Crystal record: In2NCl (Pmn21)

The starting structure is that of InS (Pnnm), with S replaced by equal parts of N and Cl in one ordered arrangement.

How was it computed?
Structure relaxed by rev-vdW-DF2 in the program VASP. Also run on that structure: the hybrid HSE06@PBE (GPAW) and SCAN (GPAW).

Computing times, on virtual CPUs of a shared server
Method | k-points | One run
rev-vdW-DF2 (VASP) | 7×2×5 | not given
SCAN (GPAW) | 7×2×5 | 13 min on 4 CPUs
HSE06@PBE (GPAW) | 4×1×3 | 1.9 min on 2 CPUs
One run is the wall time to compute the 8-atom cell from scratch, at fixed geometry with those k-points, plus any analysis of its bands, orbitals and charges, which differs between methods.

A machine-learned potential finds that this structure, once disturbed, distorts and gains at least 91 meV per atom. The HSE06@PBE k-mesh misses a band edge, which was reached by a step of 0.32 eV along the rev-vdW-DF2 bands.

Where are the atoms?
The crystal is orthorhombic (Pmn21). Its primitive cell in extended XYZ format, in Å:
8
Lattice="3.3356 0 0 0 10.4024 0 0 0 5.0262" pbc="T T T"
N 0 1.051 0.026
N 1.668 9.352 2.539
Cl 0 4.239 4.652
Cl 1.668 6.163 2.139
In 0 9.482 4.033
In 0 7.947 1.342
In 1.668 0.921 1.52
In 1.668 2.455 3.855

What does the calculation predict?
Property | Method and value
Band gap (eV) | rev-vdW-DF2 gives 0.81, HSE06@PBE gives 1.56, SCAN gives 1.07
Formation energy (eV/atom) | rev-vdW-DF2 gives −0.229
Volume per atom (Å³) | rev-vdW-DF2 gives 21.80

In rev-vdW-DF2 the gap is indirect. Local-orbital LDA in the program CP2K disagrees on the formation energy, giving −0.356 eV/atom.